Relaxed structures: LiCrS2

Biaxial strain was applied to LiCrS2 in the (001) plane. Positive strain is tensile. The atoms and the rest of the lattice relaxed, so that the only stress is the imposed one.

LiCrS2 (C2/m), -1.6% biaxial strain in the (001) plane, spin-polarized, relaxed in PBEsol (VASP):
{"group": "C2/m", "cell": {"a": 5.727, "b": 3.387, "c": 6.018, "beta": 90.43}, "sites": [["Cr", "2a", 0, 0, 0], ["Li", "2c", 0, 0, 0.5], ["S", "4i", 0.1642, 0.5, 0.2262]]}

LiCrS2 (C2/m), -0.8% biaxial strain in the (001) plane, spin-polarized, relaxed in PBEsol (VASP):
{"group": "C2/m", "cell": {"a": 5.773, "b": 3.414, "c": 5.987, "beta": 90.45}, "sites": [["Cr", "2a", 0, 0, 0], ["Li", "2c", 0, 0, 0.5], ["S", "4i", 0.1644, 0.5, 0.2257]]}

LiCrS2 (C2/m), +0.8% biaxial strain in the (001) plane, spin-polarized, relaxed in PBEsol (VASP):
{"group": "C2/m", "cell": {"a": 5.866, "b": 3.47, "c": 5.929, "beta": 90.45}, "sites": [["Cr", "2a", 0, 0, 0], ["Li", "2c", 0, 0, 0.5], ["S", "4i", 0.1646, 0.5, 0.2245]]}

LiCrS2 (C2/m), +1.6% biaxial strain in the (001) plane, spin-polarized, relaxed in PBEsol (VASP):
{"group": "C2/m", "cell": {"a": 5.913, "b": 3.497, "c": 5.901, "beta": 90.46}, "sites": [["Cr", "2a", 0, 0, 0], ["Li", "2c", 0, 0, 0.5], ["S", "4i", 0.1647, 0.5, 0.2238]]}

LiCrS2 (C2/m), +1.6% biaxial strain in the (001) plane, other dimensions held, spin-polarized, relaxed in PBEsol (VASP):
{"group": "C2/m", "cell": {"a": 5.913, "b": 3.497, "c": 5.957, "beta": 90.46}, "sites": [["Cr", "2a", 0, 0, 0], ["Li", "2c", 0, 0, 0.5], ["S", "4i", 0.1647, 0.5, 0.2224]]}
